Crystal record: Hf10MoWCu4 (Cmmm)

This crystal was derived from Ti5MoCu2 (I4/mmm) by replacing Ti by Hf, then replacing 50% of the Mo by W in an ordered pattern.

Method
The geometry is from PBEsol (VASP, 500 eV cutoff) under symmetry constraints. Values from the machine-learned potential MACE-MPA-0 follow a separate relaxation.

Computing times, on virtual CPUs of a shared Intel Xeon server
Method | k-points | One run
PBEsol (VASP) | 5×5×5 | not given
r2SCAN (GPAW) | 5×5×5 | 24 min on 8 CPUs
MACE-MPA-0 | n/a | under 1 s on 1 CPU
One run is the wall time to compute the 16-atom cell from scratch, at fixed geometry with those k-points, plus any analysis of its bands, orbitals and charges, which differs between methods.

The density of states is a broadened average over interpolated bands, and can be 20% or more from the value at the Fermi level itself. The k-mesh alone changes the proportions of a cell here by 8.4%, so axial ratios and single lattice constants are uncertain by about that much.

Structure
The crystal is orthorhombic (Cmmm). Its primitive cell in extended XYZ format, in Å:
16
Lattice="4.4246 4.4246 0 4.8213 -4.8213 0 -2.2123 -2.2123 -6.7068" pbc="T T T"
Hf 0 0 0
Hf 4.623 -0.198 0
Hf 2.313 -0.099 -4.957
Hf 2.509 -4.723 -4.957
Hf 4.525 2.114 -1.749
Hf 4.721 -2.51 -1.749
Hf 0.099 -2.313 -4.957
Hf 4.723 -2.509 -4.957
Hf 2.311 -0.101 -1.749
Hf 6.935 -0.296 -1.749
Cu 2.212 2.212 -3.364
Cu 2.411 -2.411 -3.376
Cu 4.623 -0.198 -3.33
Cu 0 0 -3.343
W 2.212 2.212 0
Mo 2.411 -2.411 0

Properties
Property | Method and value
Formation energy (eV/atom) | PBEsol gives −0.011, MACE-MPA-0 gives −0.027
Volume per atom (Å³) | PBEsol gives 17.88, MACE-MPA-0 gives 18.74
Bulk modulus (GPa) | MACE-MPA-0 gives 96
Density of states within 0.4 eV of E_F (states/eV per atom) | PBEsol gives 0.98

It has no band gap in PBEsol.

Stability
At 0 K, MACE-MPA-0 finds it unstable, with imaginary vibration at the zone centre (down to 45i cm⁻¹).